Relaxed structures: NaLiC2

In NaLiC2, one Na atom in 6 (14-fold site) was replaced by Sr or Ba. All runs used one cell of 24 atoms, in which the atoms and the lattice relaxed.

Sr substituting for Na (14-fold site) in NaLiC2 (C2), 1 in 6, spin-polarized, relaxed in PBE (GPAW):
24
Lattice="0 6.3343 0 6.4727 0 -0.5348 -1.9806 -3.1671 -9.2276" pbc="T T T"
C 2.769 2.561 -8.278
C -0.463 -0.933 -8.174
C 3.707 1.732 -8.071
C 0.649 -1.133 -7.591
Li 2.498 -1.949 -7.091
Li -1.34 0.362 -6.437
Na 2.15 0.714 -6.059
Na -0.883 3.541 -6.145
C 3.764 -1.186 -5.555
C -0.035 1.499 -5.088
C 4.527 4.666 -4.674
C 0.728 1.981 -4.207
Na 2.342 3.881 -3.703
Na 5.375 0.373 -3.617
Li 5.832 3.53 -3.325
Li 1.994 1.218 -2.671
C 3.843 2.035 -2.172
C 0.785 4.899 -1.691
C 4.955 2.234 -1.588
C 1.723 5.729 -1.485
Li 3.236 0.772 -0.267
Sr 3.236 3.935 -0.267
Na 0 0.515 0
Li 0 3.364 0

Ba substituting for Na (14-fold site) in NaLiC2 (C2), 1 in 6, spin-polarized, relaxed in PBE (GPAW):
24
Lattice="0 6.588 0 6.6894 0 -0.9002 -1.5306 -3.294 -9.1191" pbc="T T T"
C 4.28 1.808 -8.397
C 3.388 2.7 -8.27
C 0.709 -1.706 -8.022
C -0.183 -0.815 -7.892
Li 2.506 -2.335 -7.142
Li -0.788 0.744 -6.606
Na 2.883 0.978 -6.108
Na -0.958 3.814 -6.033
C 3.774 -1.356 -5.7
C 0.463 1.781 -5.168
C 4.696 5.075 -4.852
C 1.385 1.938 -4.319
Na 6.117 0.52 -3.986
Na 2.276 4.272 -3.911
Li 5.947 4.038 -3.414
Li 2.653 0.959 -2.877
C 5.342 2.479 -2.127
C 4.45 1.588 -1.997
C 1.771 5.994 -1.749
C 0.879 5.102 -1.623
Li 3.345 0.464 -0.45
Ba 3.345 3.823 -0.45
Na 0 0.505 0
Li 0 3.745 0
